Relaxed structures: LiLa2CuO2S2

In LiLa2CuO2S2, one Cu atom in 4 was replaced by Mg or Cd. All runs used one cell of 32 atoms, in which the atoms and the lattice relaxed.

LiLa2CuO2S2 (P-4m2), relaxed in SG4 (VASP):
{"group": "P-4m2", "cell": {"a": 3.952, "c": 8.388}, "sites": [["Cu", "1b", 0.5, 0.5, 0], ["La", "2g", 0, 0.5, 0.3508], ["Li", "1a", 0, 0, 0], ["O", "1c", 0.5, 0.5, 0.5], ["O", "1d", 0, 0, 0.5], ["S", "2g", 0, 0.5, 0.8412]]}

Mg substituting for Cu in LiLa2CuO2S2 (P-4m2), 1 in 4, relaxed in r2SCAN (VASP):
{"group": "I-4m2", "cell": {"a": 8.029, "c": 17.3}, "sites": [["Cu", "2b", 0, 0, 0.5], ["Cu", "4f", 0, 0.5, 0.5042], ["La", "8i", 0, 0.2494, 0.3228], ["La", "8i", 0, 0.2511, 0.8217], ["Li", "8g", 0.2412, 0.2412, 0.5], ["Mg", "2a", 0, 0, 0], ["O", "2c", 0, 0.5, 0.25], ["O", "2d", 0, 0.5, 0.75], ["O", "4e", 0, 0, 0.2496], ["O", "8h", 0.2499, 0.2501, 0.25], ["S", "8i", 0, 0.2484, 0.5796], ["S", "8i", 0, 0.2534, 0.077]]}

Mg substituting for Cu in LiLa2CuO2S2 (P-4m2), 1 in 4, relaxed in PBEsol (VASP):
{"group": "I-4m2", "cell": {"a": 7.952, "c": 17.052}, "sites": [["Cu", "2b", 0, 0, 0.5], ["Cu", "4f", 0, 0.5, 0.5046], ["La", "8i", 0, 0.2494, 0.3235], ["La", "8i", 0, 0.2513, 0.8226], ["Li", "8g", 0.2411, 0.2411, 0.5], ["Mg", "2a", 0, 0, 0], ["O", "2c", 0, 0.5, 0.25], ["O", "2d", 0, 0.5, 0.75], ["O", "4e", 0, 0, 0.2492], ["O", "8h", 0.25, 0.25, 0.75], ["S", "8i", 0, 0.248, 0.5807], ["S", "8i", 0, 0.2561, 0.078]]}

Mg substituting for Cu in LiLa2CuO2S2 (P-4m2), 1 in 4, relaxed in SG4 (VASP):
{"group": "I-4m2", "cell": {"a": 7.947, "c": 16.973}, "sites": [["Cu", "2b", 0, 0, 0.5], ["Cu", "4f", 0, 0.5, 0.5042], ["La", "8i", 0, 0.2495, 0.3238], ["La", "8i", 0, 0.2512, 0.8228], ["Li", "8g", 0.2413, 0.2413, 0.5], ["Mg", "2a", 0, 0, 0], ["O", "2c", 0, 0.5, 0.25], ["O", "2d", 0, 0.5, 0.75], ["O", "4e", 0, 0, 0.2493], ["O", "8h", 0.25, 0.25, 0.25], ["S", "8i", 0, 0.2482, 0.5808], ["S", "8i", 0, 0.2561, 0.0783]]}

Cd substituting for Cu in LiLa2CuO2S2 (P-4m2), 1 in 4, relaxed in r2SCAN (VASP):
{"group": "I-4m2", "cell": {"a": 8.058, "c": 17.42}, "sites": [["Cd", "2a", 0, 0, 0], ["Cu", "2b", 0, 0, 0.5], ["Cu", "4f", 0, 0.5, 0.5058], ["La", "8i", 0, 0.2505, 0.3213], ["La", "8i", 0, 0.251, 0.8213], ["Li", "8g", 0.245, 0.245, 0.5], ["O", "2c", 0, 0.5, 0.25], ["O", "2d", 0, 0.5, 0.75], ["O", "4e", 0, 0, 0.2471], ["O", "8h", 0.2485, 0.2515, 0.75], ["S", "8i", 0, 0.2477, 0.5797], ["S", "8i", 0, 0.2769, 0.0836]]}

Cd substituting for Cu in LiLa2CuO2S2 (P-4m2), 1 in 4, relaxed in PBEsol (VASP):
{"group": "I-4m2", "cell": {"a": 7.975, "c": 17.16}, "sites": [["Cd", "2a", 0, 0, 0], ["Cu", "2b", 0, 0, 0.5], ["Cu", "4f", 0, 0.5, 0.5061], ["La", "8i", 0, 0.2501, 0.3221], ["La", "8i", 0, 0.2513, 0.8224], ["Li", "8g", 0.2449, 0.2449, 0.5], ["O", "2c", 0, 0.5, 0.25], ["O", "2d", 0, 0.5, 0.75], ["O", "4e", 0, 0, 0.2467], ["O", "8h", 0.2485, 0.2515, 0.75], ["S", "8i", 0, 0.2474, 0.5806], ["S", "8i", 0, 0.2774, 0.0842]]}

Cd substituting for Cu in LiLa2CuO2S2 (P-4m2), 1 in 4, relaxed in SG4 (VASP):
{"group": "I-4m2", "cell": {"a": 7.969, "c": 17.089}, "sites": [["Cd", "2a", 0, 0, 0], ["Cu", "2b", 0, 0, 0.5], ["Cu", "4f", 0, 0.5, 0.5059], ["La", "8i", 0, 0.25, 0.3223], ["La", "8i", 0, 0.2513, 0.8225], ["Li", "8g", 0.245, 0.245, 0.5], ["O", "2c", 0, 0.5, 0.25], ["O", "2d", 0, 0.5, 0.75], ["O", "4e", 0, 0, 0.2468], ["O", "8h", 0.2485, 0.2515, 0.75], ["S", "8i", 0, 0.2475, 0.5808], ["S", "8i", 0, 0.2771, 0.0845]]}
